Relaxed structures: ThSc3As4

One point defect at a time was put into ThSc3As4: Sc vacancy; Th vacancy; Sc-on-Th antisite. The perfect cell has 32 atoms. Its lattice was held, and the atoms relaxed.

ThSc3As4 (Pm-3m), relaxed in r2SCAN+rVV10:
{"group": "Pm-3m", "cell": {"a": 5.662}, "sites": [["As", "1b", 0.5, 0.5, 0.5], ["As", "3d", 0, 0, 0.5], ["Sc", "3c", 0, 0.5, 0.5], ["Th", "1a", 0, 0, 0]]}

A neutral Sc vacancy in ThSc3As4 (Pm-3m), 32-atom cell, relaxed in r2SCAN+rVV10:
{"group": "I4/mmm", "cell": {"a": 11.323, "c": 11.323}, "sites": [["As", "4d", 0, 0.5, 0.25], ["As", "4e", 0, 0, 0.2449], ["As", "8f", 0.25, 0.25, 0.25], ["As", "8i", 0, 0.2488, 0], ["As", "8j", 0, 0.2603, 0.5], ["Sc", "2a", 0, 0, 0], ["Sc", "4c", 0, 0.5, 0], ["Sc", "16n", 0, 0.2475, 0.2506], ["Th", "8h", 0.2473, 0.2473, 0.5]]}

A neutral Th vacancy in ThSc3As4 (Pm-3m), 32-atom cell, relaxed in r2SCAN+rVV10:
{"group": "Im-3m", "cell": {"a": 11.323}, "sites": [["As", "8c", 0.25, 0.25, 0.25], ["As", "12d", 0, 0.25, 0.5], ["As", "12e", 0, 0, 0.241], ["Sc", "24h", 0, 0.2446, 0.2446], ["Th", "6b", 0, 0, 0.5]]}

A neutral Sc-on-Th antisite in ThSc3As4 (Pm-3m), 32-atom cell, relaxed in r2SCAN:
{"group": "Im-3m", "cell": {"a": 11.359}, "sites": [["As", "8c", 0.25, 0.25, 0.25], ["As", "12d", 0, 0.25, 0.5], ["As", "12e", 0, 0, 0.2415], ["Sc", "2a", 0, 0, 0], ["Sc", "24h", 0, 0.2475, 0.2475], ["Th", "6b", 0, 0, 0.5]]}

A neutral Sc-on-Th antisite in ThSc3As4 (Pm-3m), 32-atom cell, relaxed in PBEsol:
{"group": "Im-3m", "cell": {"a": 11.235}, "sites": [["As", "8c", 0.25, 0.25, 0.25], ["As", "12d", 0, 0.25, 0.5], ["As", "12e", 0, 0, 0.2412], ["Sc", "2a", 0, 0, 0], ["Sc", "24h", 0, 0.2478, 0.2478], ["Th", "6b", 0, 0, 0.5]]}

A neutral Sc-on-Th antisite in ThSc3As4 (Pm-3m), 32-atom cell, relaxed in r2SCAN+rVV10:
{"group": "Im-3m", "cell": {"a": 11.323}, "sites": [["As", "8c", 0.25, 0.25, 0.25], ["As", "12d", 0, 0.25, 0.5], ["As", "12e", 0, 0, 0.2414], ["Sc", "2a", 0, 0, 0], ["Sc", "24h", 0, 0.2476, 0.2476], ["Th", "6b", 0, 0, 0.5]]}
